Relaxed structures: PbLa2TiO6

Hydrostatic pressure was applied to PbLa2TiO6. The atoms and the lattice relaxed at each pressure.

PbLa2TiO6 (R-3), at 1.5 GPa, relaxed in PBE (VASP):
{"group": "R-3", "cell": {"a": 6.105, "c": 14.072}, "sites": [["La", "6c", 0, 0, 0.2288], ["O", "18f", 0.0142, 0.7457, 0.0842], ["Pb", "3b", 0, 0, 0.5], ["Ti", "3a", 0, 0, 0]]}

PbLa2TiO6 (R-3), at 3 GPa, relaxed in PBE (VASP):
{"group": "R-3", "cell": {"a": 6.084, "c": 13.96}, "sites": [["La", "6c", 0, 0, 0.2304], ["O", "18f", 0.0154, 0.7457, 0.0842], ["Pb", "3b", 0, 0, 0.5], ["Ti", "3a", 0, 0, 0]]}

PbLa2TiO6 (R-3), at 4.5 GPa, relaxed in PBE (VASP):
{"group": "R-3", "cell": {"a": 6.064, "c": 13.858}, "sites": [["La", "6c", 0, 0, 0.2319], ["O", "18f", 0.0164, 0.7456, 0.0842], ["Pb", "3b", 0, 0, 0.5], ["Ti", "3a", 0, 0, 0]]}
